Relaxed structures: SnSi3

In SnSi3, every Sn atom was replaced by Ge or Pb. Each began in the structure of SnSi3, and the atoms and the lattice relaxed within its symmetry.

SnSi3 (C2/m), relaxed in r2SCAN (our DFT code):
{"group": "C2/m", "cell": {"a": 13.414, "b": 4.045, "c": 7.003, "beta": 99.59}, "sites": [["Si", "4i", 0.0388, 0.5, 0.365], ["Si", "4i", 0.2178, 0.5, 0.4121], ["Si", "4i", 0.2285, 0, 0.9045], ["Sn", "4i", 0.0336, 0, 0.8266]]}

SnSi3 (C2/m), relaxed in PBEsol (our DFT code):
{"group": "C2/m", "cell": {"a": 13.378, "b": 4.033, "c": 6.979, "beta": 99.58}, "sites": [["Si", "4i", 0.0391, 0.5, 0.3651], ["Si", "4i", 0.218, 0.5, 0.4123], ["Si", "4i", 0.2289, 0, 0.9045], ["Sn", "4i", 0.0339, 0, 0.8265]]}

SnSi3 (C2/m), relaxed in LDA (CP2K):
{"group": "C2/m", "cell": {"a": 13.233, "b": 3.992, "c": 6.908, "beta": 99.65}, "sites": [["Si", "4i", 0.0384, 0.5, 0.3637], ["Si", "4i", 0.2179, 0.5, 0.4119], ["Si", "4i", 0.2281, 0, 0.9045], ["Sn", "4i", 0.0334, 0, 0.8277]]}

GeSi3 (C2/m), relaxed in r2SCAN (our DFT code):
{"group": "C2/m", "cell": {"a": 12.885, "b": 3.887, "c": 6.727, "beta": 100.01}, "sites": [["Ge", "4i", 0.0319, 0, 0.8395], ["Si", "4i", 0.0327, 0.5, 0.3483], ["Si", "4i", 0.2185, 0.5, 0.4075], ["Si", "4i", 0.221, 0, 0.9058]]}

GeSi3 (C2/m), relaxed in LDA (CP2K):
{"group": "C2/m", "cell": {"a": 12.745, "b": 3.845, "c": 6.654, "beta": 100.02}, "sites": [["Ge", "4i", 0.0318, 0, 0.84], ["Si", "4i", 0.0326, 0.5, 0.3479], ["Si", "4i", 0.2185, 0.5, 0.4074], ["Si", "4i", 0.2208, 0, 0.9058]]}

PbSi3 (C2/m), relaxed in r2SCAN (our DFT code):
{"group": "C2/m", "cell": {"a": 13.594, "b": 4.093, "c": 7.091, "beta": 99.29}, "sites": [["Pb", "4i", 0.0347, 0, 0.8224], ["Si", "4i", 0.0411, 0.5, 0.3711], ["Si", "4i", 0.2176, 0.5, 0.4135], ["Si", "4i", 0.2314, 0, 0.9047]]}

PbSi3 (C2/m), relaxed in PBEsol (our DFT code):
{"group": "C2/m", "cell": {"a": 13.567, "b": 4.076, "c": 7.069, "beta": 99.25}, "sites": [["Pb", "4i", 0.0354, 0, 0.8225], ["Si", "4i", 0.0417, 0.5, 0.3717], ["Si", "4i", 0.218, 0.5, 0.4139], ["Si", "4i", 0.2321, 0, 0.9047]]}

PbSi3 (C2/m), relaxed in LDA (CP2K):
{"group": "C2/m", "cell": {"a": 13.36, "b": 4.028, "c": 6.968, "beta": 99.44}, "sites": [["Pb", "4i", 0.034, 0, 0.825], ["Si", "4i", 0.0402, 0.5, 0.3683], ["Si", "4i", 0.2179, 0.5, 0.4131], ["Si", "4i", 0.2304, 0, 0.9046]]}

GeSi3 (C2/m), held on the lattice of SnSi3, relaxed in r2SCAN (our DFT code):
{"group": "C2/m", "cell": {"a": 13.413, "b": 4.047, "c": 7.001, "beta": 99.6}, "sites": [["Ge", "4i", 0.0318, 0, 0.8389], ["Si", "4i", 0.0327, 0.5, 0.3487], ["Si", "4i", 0.2183, 0.5, 0.4076], ["Si", "4i", 0.221, 0, 0.9059]]}

GeSi3 (C2/m), held on the lattice of SnSi3, relaxed in PBEsol (our DFT code):
{"group": "C2/m", "cell": {"a": 13.378, "b": 4.034, "c": 6.975, "beta": 99.6}, "sites": [["Ge", "4i", 0.0318, 0, 0.8388], ["Si", "4i", 0.0328, 0.5, 0.3489], ["Si", "4i", 0.2183, 0.5, 0.4077], ["Si", "4i", 0.2211, 0, 0.9058]]}

GeSi3 (C2/m), held on the lattice of SnSi3, relaxed in LDA (CP2K):
{"group": "C2/m", "cell": {"a": 13.233, "b": 3.994, "c": 6.904, "beta": 99.67}, "sites": [["Ge", "4i", 0.0317, 0, 0.8393], ["Si", "4i", 0.0326, 0.5, 0.3483], ["Si", "4i", 0.2183, 0.5, 0.4075], ["Si", "4i", 0.2209, 0, 0.9059]]}
